Relaxed structures: V2O3

One point defect at a time was put into V2O3: O vacancy; V vacancy; V interstitial. The perfect cell has 40 atoms. Its lattice was held, and the atoms relaxed.

A neutral O vacancy in V2O3 (R-3c), 40-atom cell, spin-polarized, relaxed in PBE:
{"group": "C2", "cell": {"a": 11.013, "b": 9.818, "c": 7.377, "beta": 98.81}, "sites": [["O", "2a", 0, 0.0906, 0], ["O", "2b", 0, 0.4084, 0.5], ["O", "2b", 0, 0.9093, 0.5], ["O", "4c", 0.0776, 0.8324, 0.1578], ["O", "4c", 0.0779, 0.3328, 0.158], ["O", "4c", 0.0803, 0.671, 0.6614], ["O", "4c", 0.0806, 0.1701, 0.6584], ["O", "4c", 0.1683, 0.4221, 0.8419], ["O", "4c", 0.1689, 0.5792, 0.3415], ["O", "4c", 0.1702, 0.9241, 0.8439], ["O", "4c", 0.171, 0.0797, 0.3406], ["O", "4c", 0.2464, 0.6608, 0.0006], ["O", "4c", 0.25, 0.3398, 0.5], ["V", "4c", 0.0878, 0.7444, 0.9052], ["V", "4c", 0.0925, 0.7492, 0.4088], ["V", "4c", 0.0925, 0.2496, 0.405], ["V", "4c", 0.0927, 0.248, 0.9055], ["V", "4c", 0.1543, 0.5034, 0.0939], ["V", "4c", 0.1573, 0.9982, 0.091], ["V", "4c", 0.1576, 0.4977, 0.5938], ["V", "4c", 0.158, 0.9979, 0.5961]]}

A neutral V interstitial in V2O3 (R-3c), 40-atom cell, spin-polarized, relaxed in PBE:
{"group": "R3", "cell": {"a": 9.818, "c": 14.163}, "sites": [["O", "9b", 0.0001, 0.8367, 0.7632], ["O", "9b", 0.0017, 0.1619, 0.5899], ["O", "9b", 0.0023, 0.6765, 0.5872], ["O", "9b", 0.0097, 0.3408, 0.0794], ["O", "9b", 0.0138, 0.8309, 0.0801], ["O", "9b", 0.1619, 0.1602, 0.4101], ["O", "9b", 0.1635, 0.0001, 0.2369], ["O", "9b", 0.1642, 0.4837, 0.5866], ["V", "3a", 0, 0, 0.1434], ["V", "3a", 0, 0, 0.3192], ["V", "3a", 0, 0, 0.5], ["V", "3a", 0, 0, 0.6808], ["V", "3a", 0, 0, 0.8566], ["V", "9b", 0.0066, 0.5058, 0.3479], ["V", "9b", 0.011, 0.5053, 0.1616], ["V", "9b", 0.1676, 0.3399, 0.9855], ["V", "9b", 0.172, 0.8277, 0.1717]]}
